Relaxed structures: Ge6SiC

In Ge6SiC, every Ge atom was replaced by Sn or Pb. Each began in the structure of Ge6SiC, and the atoms and the lattice relaxed within its symmetry.

Ge6SiC (P3m1), relaxed in r2SCAN+rVV10 (our DFT code):
{"group": "P3m1", "cell": {"a": 3.8, "c": 12.513}, "sites": [["C", "1a", 0, 0, 0.9101], ["Ge", "1a", 0, 0, 0.0685], ["Ge", "1a", 0, 0, 0.4101], ["Ge", "1b", "1/3", "2/3", 0.1428], ["Ge", "1b", "1/3", "2/3", 0.3367], ["Ge", "1c", "2/3", "1/3", 0.6672], ["Ge", "1c", "2/3", "1/3", 0.8643], ["Si", "1a", 0, 0, 0.6003]]}

Ge6SiC (P3m1), relaxed in MS0 (VASP):
{"group": "P3m1", "cell": {"a": 3.798, "c": 12.533}, "sites": [["C", "1a", 0, 0, 0.9094], ["Ge", "1a", 0, 0, 0.0662], ["Ge", "1a", 0, 0, 0.4113], ["Ge", "1b", "1/3", "2/3", 0.1414], ["Ge", "1b", "1/3", "2/3", 0.3369], ["Ge", "1c", "2/3", "1/3", 0.6685], ["Ge", "1c", "2/3", "1/3", 0.8648], ["Si", "1a", 0, 0, 0.6015]]}

Ge6SiC (P3m1), relaxed in HISS+SOC (our DFT code):
{"group": "P3m1", "cell": {"a": 3.784, "c": 12.47}, "sites": [["C", "1a", 0, 0, 0.911], ["Ge", "1a", 0, 0, 0.0696], ["Ge", "1a", 0, 0, 0.4094], ["Ge", "1b", "1/3", "2/3", 0.1425], ["Ge", "1b", "1/3", "2/3", 0.337], ["Ge", "1c", "2/3", "1/3", 0.6669], ["Ge", "1c", "2/3", "1/3", 0.8636], ["Si", "1a", 0, 0, 0.5999]]}

Ge6SiC (P3m1), relaxed in optB88-vdW (CP2K):
{"group": "P3m1", "cell": {"a": 3.879, "c": 12.752}, "sites": [["C", "1a", 0, 0, 0.911], ["Ge", "1a", 0, 0, 0.0679], ["Ge", "1a", 0, 0, 0.4106], ["Ge", "1b", "1/3", "2/3", 0.1421], ["Ge", "1b", "1/3", "2/3", 0.3374], ["Ge", "1c", "2/3", "1/3", 0.6663], ["Ge", "1c", "2/3", "1/3", 0.8642], ["Si", "1a", 0, 0, 0.6004]]}

Sn6SiC (P3m1), relaxed in r2SCAN+rVV10 (our DFT code):
{"group": "P3m1", "cell": {"a": 4.255, "c": 14.246}, "sites": [["C", "1a", 0, 0, 0.9043], ["Si", "1a", 0, 0, 0.6033], ["Sn", "1a", 0, 0, 0.0576], ["Sn", "1a", 0, 0, 0.4224], ["Sn", "1b", "1/3", "2/3", 0.1435], ["Sn", "1b", "1/3", "2/3", 0.3387], ["Sn", "1c", "2/3", "1/3", 0.6643], ["Sn", "1c", "2/3", "1/3", 0.8659]]}

Sn6SiC (P3m1), relaxed in MS0 (VASP):
{"group": "P3m1", "cell": {"a": 4.265, "c": 14.272}, "sites": [["C", "1a", 0, 0, 0.9041], ["Si", "1a", 0, 0, 0.6035], ["Sn", "1a", 0, 0, 0.0575], ["Sn", "1a", 0, 0, 0.4218], ["Sn", "1b", "1/3", "2/3", 0.1435], ["Sn", "1b", "1/3", "2/3", 0.3385], ["Sn", "1c", "2/3", "1/3", 0.6647], ["Sn", "1c", "2/3", "1/3", 0.8664]]}

Sn6SiC (P3m1), relaxed in HSE06 (our DFT code):
{"group": "P3m1", "cell": {"a": 4.266, "c": 14.255}, "sites": [["C", "1a", 0, 0, 0.9047], ["Si", "1a", 0, 0, 0.6032], ["Sn", "1a", 0, 0, 0.0576], ["Sn", "1a", 0, 0, 0.4219], ["Sn", "1b", "1/3", "2/3", 0.1435], ["Sn", "1b", "1/3", "2/3", 0.3388], ["Sn", "1c", "2/3", "1/3", 0.6641], ["Sn", "1c", "2/3", "1/3", 0.8661]]}

Sn6SiC (P3m1), relaxed in HISS+SOC (our DFT code):
{"group": "P3m1", "cell": {"a": 4.241, "c": 14.14}, "sites": [["C", "1a", 0, 0, 0.9052], ["Si", "1a", 0, 0, 0.6032], ["Sn", "1a", 0, 0, 0.0583], ["Sn", "1a", 0, 0, 0.4214], ["Sn", "1b", "1/3", "2/3", 0.1433], ["Sn", "1b", "1/3", "2/3", 0.3388], ["Sn", "1c", "2/3", "1/3", 0.664], ["Sn", "1c", "2/3", "1/3", 0.8658]]}

Sn6SiC (P3m1), relaxed in optB88-vdW (CP2K):
{"group": "P3m1", "cell": {"a": 4.354, "c": 14.508}, "sites": [["C", "1a", 0, 0, 0.9063], ["Si", "1a", 0, 0, 0.6025], ["Sn", "1a", 0, 0, 0.0585], ["Sn", "1a", 0, 0, 0.4214], ["Sn", "1b", "1/3", "2/3", 0.1429], ["Sn", "1b", "1/3", "2/3", 0.34], ["Sn", "1c", "2/3", "1/3", 0.6631], ["Sn", "1c", "2/3", "1/3", 0.8653]]}
